Relaxed structures: BaCdAsF

Films of BaCdAsF with (100) faces were cut to different thicknesses. Each has the bulk's composition, and bare surfaces. The in-plane lattice was held at the bulk's, and all atoms relaxed.

BaCdAsF (P4/nmm), relaxed in PBEsol (GPAW):
{"group": "P4/nmm", "origin": 2, "cell": {"a": 4.38, "c": 9.462}, "sites": [["As", "2c", 0.25, 0.25, 0.1779], ["Ba", "2c", 0.25, 0.25, 0.6558], ["Cd", "2a", 0.25, 0.75, 0], ["F", "2b", 0.25, 0.75, 0.5]]}

The (100) surface of BaCdAsF (P4/nmm), 6.6 Å film, relaxed in PBEsol (GPAW):
12
Lattice="4.3797 0 0 0 9.4621 0 0 0 17.3787" pbc="T T F"
As 0 1.426 6.287
Cd 2.19 0.123 6.6
F 2.19 4.935 6.592
Ba 0 6.197 6.665
Cd 0 0.116 8.689
Ba 2.19 3.204 8.689
F 0 4.638 8.689
As 2.19 7.692 8.689
Ba 0 6.197 10.714
Cd 2.19 0.123 10.778
F 2.19 4.935 10.787
As 0 1.426 11.092

The (100) surface of BaCdAsF (P4/nmm), 8.8 Å film, relaxed in PBEsol (GPAW):
16
Lattice="4.3797 0 0 0 9.4621 0 0 0 19.568" pbc="T T F"
As 0 1.478 6.41
F 2.19 5.043 6.522
Cd 2.19 0.134 6.617
Ba 0 6.289 6.706
Ba 2.19 3.286 8.554
Cd 0 0.04 8.727
F 0 4.749 8.697
As 2.19 7.729 8.7
Cd 2.19 9.422 10.841
As 0 1.733 10.868
F 2.19 4.713 10.871
Ba 0 6.176 11.014
Ba 2.19 3.173 12.862
F 0 4.419 13.046
Cd 0 9.328 12.951
As 2.19 7.984 13.158

The (100) surface of BaCdAsF (P4/nmm), 10.9 Å film, relaxed in PBEsol (GPAW):
20
Lattice="4.3797 0 0 0 9.4621 0 0 0 21.7573" pbc="T T F"
As 0 1.389 6.343
F 2.19 5.046 6.539
Cd 2.19 0.076 6.625
Ba 0 6.296 6.696
Ba 2.19 3.23 8.557
F 0 4.671 8.628
Cd 0 0.046 8.728
As 2.19 7.718 8.757
Cd 2.19 0.037 10.879
As 0 1.724 10.879
F 2.19 4.595 10.879
Ba 0 6.099 10.879
Cd 0 0.046 13.03
As 2.19 7.718 13
F 0 4.671 13.129
Ba 2.19 3.23 13.2
Cd 2.19 0.076 15.132
Ba 0 6.296 15.061
F 2.19 5.046 15.218
As 0 1.389 15.414

The (100) surface of BaCdAsF (P4/nmm), 13.1 Å film, relaxed in PBEsol (GPAW):
24
Lattice="4.3797 0 0 0 9.4621 0 0 0 23.9467" pbc="T T F"
As 0 1.466 6.385
F 2.19 5.058 6.527
Cd 2.19 0.131 6.616
Ba 0 6.307 6.689
Ba 2.19 3.273 8.554
F 0 4.715 8.647
Cd 0 0.072 8.73
As 2.19 7.752 8.713
F 2.19 4.689 10.826
Cd 2.19 0.021 10.876
As 0 1.705 10.921
Ba 0 6.181 10.897
Ba 2.19 3.281 13.049
As 2.19 7.757 13.026
F 0 4.773 13.121
Cd 0 9.441 13.071
As 0 1.71 15.234
Cd 2.19 9.39 15.217
F 2.19 4.747 15.3
Ba 0 6.189 15.393
Ba 2.19 3.155 17.257
Cd 0 9.331 17.331
F 0 4.404 17.42
As 2.19 7.996 17.562
